Crystal record: Ca2TiGeP4 (I-4)

Ca2TiGeP4 was modelled from CaGeN2 (I-42d) by replacing 50% of the Ge by Ti in an ordered pattern, then replacing N by P.

The geometry is from PBEsol (Quantum ESPRESSO, 40 Ry cutoff) under symmetry constraints. Values from the machine-learned potential PET-OMAD-S follow a separate relaxation.

Computing times, on virtual CPUs of a shared server
Method | k-points | One run
PBEsol (Quantum ESPRESSO) | 10×10×10 | 3.8 min on 8 CPUs
PET-OMAD-S | n/a | under 1 s on 1 CPU
One run is the wall time to compute the 8-atom cell from scratch, at fixed geometry with those k-points, plus any analysis of its bands, orbitals and charges, which differs between methods.

The cell's proportions changed by 23% as it relaxed. A machine-learned potential finds that this structure, once disturbed, distorts and gains at least 56 meV per atom. The formation energy's elemental references include orthorhombic P.

The crystal is tetragonal (I-4). Its primitive cell in POSCAR format:
Ca2TiGeP4
1.0
3.3954 -3.3954 3.8889
-3.3954 3.3954 3.8889
-3.3954 -3.3954 -3.8889
P Ca Ti Ge
4 2 1 1
Direct
0.0442 0.0938 0.4232
0.9062 0.3294 0.9504
0.6706 0.621 0.5768
0.379 0.9558 0.0496
0.5 0.5 0
0.25 0.75 0.5
0.75 0.25 0.5
0 0 0

Ge has 4 P at 2.33 Å.

Formation energy (eV/atom): PBEsol gives −0.630, PET-OMAD-S gives −0.637
Volume per atom (Å³): PBEsol gives 22.42, PET-OMAD-S gives 22.43

It has no band gap in PBEsol.

At 0 K, PET-OMAD-S finds it unstable against strain.